Computed properties of BaMg6Au4 (P-6m2)

BaMg6Au4 was derived from BaMg6Ag4 (P-6m2) by replacing Ag by Au.

Method
The geometry is from r2SCAN (VASP, 520 eV cutoff) under symmetry constraints. Single-point runs followed with the hybrid HSE06 (VASP). Values from the machine-learned potential PET-OMAD-S follow a separate relaxation.

Computing times, on virtual CPUs of a shared Intel Xeon server
Method | k-points | One run
r2SCAN (VASP) | 5×5×7 | not given
r2SCAN (GPAW) | 5×5×7 | 4.9 min on 4 CPUs
r2SCAN+D4 (VASP) | 5×5×7 | not given
HSE06 (VASP) | 6×6×8 | not given
PET-OMAD-S | n/a | under 1 s on 1 CPU
One run is the wall time to compute the 11-atom cell from scratch, at fixed geometry with those k-points, plus any analysis of its bands, orbitals and charges, which differs between methods. HSE06 (VASP) takes its exact exchange from every second k-point along each axis.

HSE06 tends to make a metal's bands too wide and its moments too large, so a GGA is often nearer to measurement. The density of states is a broadened average over interpolated bands, and can be 20% or more from the value at the Fermi level itself.

Properties
Property | Method and value
Formation energy (eV/atom) | r2SCAN gives −0.581, PET-OMAD-S gives −0.535
Volume per atom (Å³) | r2SCAN gives 21.53, PET-OMAD-S gives 21.26
Bulk modulus (GPa) | PET-OMAD-S gives 60
Density of states within 0.4 eV of E_F (states/eV per atom) | r2SCAN gives 0.47, HSE06 gives 0.39

It has no band gap in r2SCAN. It has none in HSE06 either.

Stability
At 0 K, PET-OMAD-S finds no imaginary vibration in a supercell of 22 atoms.

Structure
data_BaMg6Au4
_symmetry_space_group_name_H-M 'P-6m2'
_symmetry_Int_Tables_number 187
_cell_length_a 7.901
_cell_length_b 7.901
_cell_length_c 4.382
_cell_angle_alpha 90
_cell_angle_beta 90
_cell_angle_gamma 120
loop_
_atom_site_label
_atom_site_fract_x
_atom_site_fract_y
_atom_site_fract_z
Mg1 0.2003 0.4006 0
Mg2 0.2573 0.1287 0.5
Au1 0 0 0
Au2 0.0703 0.5351 0.5
Ba1 0.6667 0.3333 0